Relaxed structures: PdPtS2

In PdPtS2, every Pt atom was replaced by Mn or Ni. Each began in the structure of PdPtS2, and the atoms and the lattice relaxed within its symmetry.

PdNiS2 (Pmm2), held on the lattice of PdPtS2, relaxed in PBEsol (VASP):
{"group": "Pmm2", "cell": {"a": 3.474, "b": 6.084, "c": 6.943}, "sites": [["Ni", "1b", 0, 0.5, 0.2536], ["Ni", "1c", 0.5, 0, 0.475], ["Pd", "1b", 0, 0.5, 0.747], ["Pd", "1c", 0.5, 0, 0.0247], ["S", "2g", 0, 0.2419, 0.4858], ["S", "2g", 0, 0.2597, 0.014]]}
